Computed properties of RbGaGeCl6 (P312)

RbGaGeCl6 was built from RbScGeBr6 (P312) by replacing Sc by Ga, then replacing Br by Cl.

How was it computed?
We optimised the atoms and lattice with plane-wave PBEsol in our DFT code, keeping the symmetry. We then ran the hybrid HSE06 (VASP) on the result. For comparison we relaxed it with the machine-learned potential MACE-MPA-0 and r2SCAN (our DFT code).

Computing times, on virtual CPUs of a shared AMD EPYC server
Method | k-points | One run
PBEsol (our DFT code) | 4×4×3 | 23 s on 1 CPU
r2SCAN (our DFT code) | 4×4×3 | 23 s on 1 CPU
SCAN+rVV10 (VASP) | 4×4×3 | not given
TPSSh (VASP) | 2×2×2 | not given
HSE06 (VASP) | 2×2×2 | not given
MACE-MPA-0 | n/a | under 1 s on 1 CPU
One run is the wall time to compute the 9-atom cell from scratch, at fixed geometry with those k-points, plus any analysis of its bands, orbitals and charges, which differs between methods.

A machine-learned potential finds that this structure, once disturbed, distorts and gains at least 36 meV per atom.

Where are the atoms?
The crystal is trigonal (P312). Its primitive cell in extended XYZ format, in Å:
9
Lattice="6.5824 0 0 -3.2912 5.7005 0 0 0 7.1597" pbc="T T T"
Ga 0 3.8 3.58
Ge 3.291 1.9 3.58
Cl -1.052 2.189 4.969
Cl 1.922 3.695 4.969
Cl -0.87 5.518 4.969
Cl 0.87 5.518 2.19
Cl 1.052 2.189 2.19
Cl -1.922 3.695 2.19
Rb 0 0 0

Rb has 6 Cl at 3.27 Å; Ga has 6 Cl at 2.37 Å; Ge has 6 Cl at 2.65 Å.

What is known of its stability?
At 0 K, PBEsol finds a vibration that is very soft or unstable.

What does the calculation predict?
Property | PBEsol | HSE06 | MACE-MPA-0 | r2SCAN
Band gap (eV) | 2.73 | 3.90 | n/a | 3.24
Formation energy (eV/atom) | −1.254 | n/a | −1.324 | −1.366
Volume per atom (Å³) | 29.85 | n/a | 32.62 | 30.47
Bulk modulus (GPa) | 17 | n/a | 14 | n/a
Harmonic-mean electron mass (m_e) | 1.047 | n/a | n/a | 1.122
Mean electronic permittivity | 3.18 | n/a | n/a | 2.98
Shear modulus (GPa) | 5 | n/a | 5 | n/a

In PBEsol the gap is indirect; the valence edge is mainly Cl p and Ge s; the conduction edge is mainly Ga s and Cl p.